In3PSb2 (I4/mmm)

The starting structure is that of InSb (Fm-3m), with 1/3 of the Sb replaced by P in one ordered arrangement.

We optimised the atoms and lattice with plane-wave r2SCAN in VASP, keeping the symmetry. For comparison we relaxed it with PBE (VASP) and the machine-learned potential SevenNet-0.

Computing times, on virtual CPUs of a shared server
Method | k-points | One run
r2SCAN (VASP) | 10×10×10 | not given
r2SCAN (GPAW) | 10×10×10 | 31 min on 8 CPUs
PBE (VASP) | 10×10×10 | not given
r2SCAN+D3(BJ) (VASP) | 10×10×10 | not given
SevenNet-0 | n/a | under 1 s on 1 CPU
One run is the wall time to compute the 6-atom cell from scratch, at fixed geometry with those k-points, plus any analysis of its bands, orbitals and charges, which differs between methods.

A machine-learned potential finds that this structure, once disturbed, distorts and gains at least 20 meV per atom. The density of states is a broadened average over interpolated bands, and can be 20% or more from the value at the Fermi level itself. The formation energy's elemental references include orthorhombic P. The k-mesh alone can make changes of about 3% in the density of states, so its trend here is hardly resolved.

The crystal is tetragonal (I4/mmm). Its primitive cell in fractional coordinates:
a, b, c = 4.185, 4.185, 9.357 Å; α, β, γ = 102.92°, 77.08°, 90°
P 0.5 0.5 0
In 0.6516 0.3484 0.6967
In 0 0 0
In 0.3484 0.6516 0.3033
Sb 0.8318 0.1682 0.3364
Sb 0.1682 0.8318 0.6636

Formation energy (eV/atom): r2SCAN gives −0.010, PBE gives 0.063, SevenNet-0 gives 0.020
Volume per atom (Å³): r2SCAN gives 25.91, PBE gives 26.59, SevenNet-0 gives 26.69
Density of states at E_F (states/eV per atom): r2SCAN gives 0.55, PBE gives 0.61

It has no band gap in r2SCAN, and the states at the Fermi level are mainly Sb p and P p.

At 0 K, SevenNet-0 finds it unstable against strain.